Relaxed structures: Mn3WO6

In Mn3WO6, one W atom in 4 (site 1 of 2) was replaced by Mo or Ta. All runs used one cell of 40 atoms, in which the atoms and the lattice relaxed.

Mn3WO6 (R-3), spin-polarized, not the ground state, relaxed in r2SCAN (VASP):
{"group": "R-3", "cell": {"a": 8.87, "c": 10.439}, "sites": [["Mn", "18f", 0.0388, 0.2688, 0.7106], ["O", "18f", 0.0176, 0.1821, 0.3882], ["O", "18f", 0.0252, 0.1942, 0.8991], ["W", "3a", 0, 0, 0], ["W", "3b", 0, 0, 0.5]]}

Mo substituting for W (site 1 of 2) in Mn3WO6 (R-3), 1 in 4, spin-polarized, not the ground state, relaxed in r2SCAN (VASP):
{"group": "R-3", "cell": {"a": 8.857, "c": 20.826}, "sites": [["Mn", "18f", 0.0392, 0.2687, 0.1442], ["Mn", "18f", 0.0401, 0.2702, 0.6452], ["Mo", "3a", 0, 0, 0], ["O", "18f", 0.0171, 0.1821, 0.3059], ["O", "18f", 0.0174, 0.1823, 0.8062], ["O", "18f", 0.024, 0.1941, 0.5506], ["O", "18f", 0.0248, 0.1955, 0.0503], ["W", "3b", 0, 0, 0.5], ["W", "6c", 0, 0, 0.2499]]}

Mo substituting for W (site 1 of 2) in Mn3WO6 (R-3), 1 in 4, spin-polarized, not the ground state, relaxed in PBEsol (VASP):
{"group": "R-3", "cell": {"a": 8.801, "c": 20.569}, "sites": [["Mn", "18f", 0.0394, 0.2699, 0.1442], ["Mn", "18f", 0.0405, 0.2713, 0.6455], ["Mo", "3a", 0, 0, 0], ["O", "18f", 0.0138, 0.1824, 0.3068], ["O", "18f", 0.0138, 0.1825, 0.8072], ["O", "18f", 0.0216, 0.1949, 0.5512], ["O", "18f", 0.0229, 0.1972, 0.0508], ["W", "3b", 0, 0, 0.5], ["W", "6c", 0, 0, 0.2498]]}

Ta substituting for W (site 1 of 2) in Mn3WO6 (R-3), 1 in 4, spin-polarized, not the ground state, relaxed in r2SCAN (VASP):
{"group": "R-3", "cell": {"a": 8.872, "c": 20.682}, "sites": [["Mn", "18f", 0.0384, 0.2705, 0.1452], ["Mn", "18f", 0.0419, 0.2732, 0.6456], ["O", "18f", 0.0163, 0.1813, 0.8077], ["O", "18f", 0.019, 0.1921, 0.5508], ["O", "18f", 0.0203, 0.1833, 0.3052], ["O", "18f", 0.0234, 0.2016, 0.0509], ["Ta", "3a", 0, 0, 0], ["W", "3b", 0, 0, 0.5], ["W", "6c", 0, 0, 0.2497]]}

Ta substituting for W (site 1 of 2) in Mn3WO6 (R-3), 1 in 4, spin-polarized, not the ground state, relaxed in PBEsol (VASP):
{"group": "R-3", "cell": {"a": 8.821, "c": 20.453}, "sites": [["Mn", "18f", 0.0383, 0.2716, 0.1455], ["Mn", "18f", 0.041, 0.2734, 0.6455], ["O", "18f", 0.0132, 0.1814, 0.8085], ["O", "18f", 0.0165, 0.1929, 0.5514], ["O", "18f", 0.0166, 0.1831, 0.3063], ["O", "18f", 0.0214, 0.2018, 0.0516], ["Ta", "3a", 0, 0, 0], ["W", "3b", 0, 0, 0.5], ["W", "6c", 0, 0, 0.2497]]}
